Relaxed structures: CaLaAuGe

One point defect at a time was put into CaLaAuGe: Ge interstitial; B interstitial. The perfect cell has 32 atoms. Its lattice was held, and the atoms relaxed.

CaLaAuGe (F-43m), relaxed in r2SCAN:
{"group": "F-43m", "cell": {"a": 7.409}, "sites": [["Au", "4d", 0.25, 0.25, 0.75], ["Ca", "4a", 0, 0, 0], ["Ge", "4c", 0.25, 0.25, 0.25], ["La", "4b", 0, 0, 0.5]]}

CaLaAuGe (F-43m), relaxed in PBEsol:
{"group": "F-43m", "cell": {"a": 7.315}, "sites": [["Au", "4d", 0.25, 0.25, 0.75], ["Ca", "4a", 0, 0, 0], ["Ge", "4c", 0.25, 0.25, 0.25], ["La", "4b", 0, 0, 0.5]]}

A neutral Ge interstitial in CaLaAuGe (F-43m), 32-atom cell, relaxed in r2SCAN:
33
Lattice="0 7.4088 7.4088 7.4088 0 7.4088 7.4088 7.4088 0" pbc="T T T"
Ge 5.541 5.587 1.773
Ge 1.891 1.86 1.919
La 3.581 4.048 3.608
Ca 7.305 3.696 3.71
Ca 7.355 11.089 3.743
La 7.196 7.416 3.752
Ge 4.614 1.461 4.644
Au 9.346 9.207 5.276
Ge 9.176 5.56 5.531
Ge 5.491 9.298 5.52
Ge 1.745 5.586 5.57
Au 5.699 5.394 5.725
Ge 6.156 2.261 6.18
La 3.723 7.415 7.226
La 11.171 7.406 7.218
Ca 3.687 3.692 7.328
Ca 7.367 7.527 7.396
La 7.324 10.92 7.354
Ca 3.714 11.088 7.383
Ca 7.535 14.751 7.564
La 7.722 4.007 7.752
Au 13.013 9.331 9.053
Au 9.087 12.562 9.102
Ge 5.501 5.561 9.206
Au 9.302 6.1 9.333
Ge 9.226 9.218 9.253
Au 5.246 9.207 9.375
Ca 10.673 14.379 10.704
Ca 11.075 7.575 11.105
La 11.085 11.019 11.111
La 7.188 7.407 11.2
Au 9.025 9.332 13.041
Au 13.027 12.796 13.056

A neutral B interstitial in CaLaAuGe (F-43m), 32-atom cell, relaxed in r2SCAN:
33
Lattice="0 7.4088 7.4088 7.4088 0 7.4088 7.4088 7.4088 0" pbc="T T T"
Ge 1.856 1.849 1.755
Ge 5.59 5.557 1.824
La 3.639 3.751 3.63
La 7.462 7.322 3.59
Ca 3.776 7.426 3.693
Ge 5.45 1.852 5.529
Ge 9.264 5.488 5.525
Ge 1.856 5.626 5.532
Au 5.602 5.55 5.515
Ge 5.794 9.261 5.529
Au 8.795 9.261 5.529
B 10.867 9.261 5.529
Ca 3.726 3.731 7.407
La 7.455 3.696 7.373
La 3.719 7.425 7.364
Ca 7.382 7.374 7.415
La 11.048 7.363 7.427
Ca 3.776 11.096 7.364
La 7.462 11.2 7.467
Ge 5.569 5.557 9.233
Au 9.139 5.557 9.233
Au 13.011 9.247 9.227
Au 5.602 9.275 9.239
Au 9.402 12.965 9.233
Ge 9.264 9.264 9.302
Ca 7.382 3.739 11.051
Ca 3.726 7.383 11.059
La 7.455 7.417 11.093
Ca 7.396 11.093 11.105
La 11.127 11.097 11.101
Au 9.381 9.261 12.937
Au 13.011 12.972 12.951
Ca 7.396 7.429 14.769

A neutral B interstitial in CaLaAuGe (F-43m), 32-atom cell, relaxed in PBEsol:
33
Lattice="0 7.3152 7.3152 7.3152 0 7.3152 7.3152 7.3152 0" pbc="T T T"
Ge 1.834 1.826 1.741
Ge 5.512 5.486 1.801
La 7.362 7.227 3.542
La 3.602 3.706 3.581
Ca 3.724 7.332 3.647
Au 5.531 5.488 5.445
Ge 5.406 1.829 5.459
Ge 9.149 5.426 5.456
Ge 1.834 5.546 5.462
Ge 5.718 9.144 5.459
Au 8.67 9.144 5.459
B 10.727 9.144 5.459
La 7.356 3.648 7.278
Ca 3.681 3.681 7.311
La 3.676 7.333 7.269
Ca 7.29 7.276 7.327
La 10.917 7.267 7.336
Ca 3.724 10.956 7.27
La 7.362 11.06 7.375
Ge 5.492 5.486 9.116
Au 9.032 5.487 9.116
Au 12.846 9.13 9.118
Au 5.531 9.158 9.115
Au 9.285 12.801 9.116
Ge 9.149 9.147 9.176
Ca 7.29 3.697 10.906
Ca 3.681 7.292 10.922
La 7.356 7.325 10.955
Ca 7.306 10.952 10.966
La 10.991 10.954 10.963
Au 9.244 9.144 12.774
Au 12.846 12.8 12.788
Ca 7.306 7.336 14.582
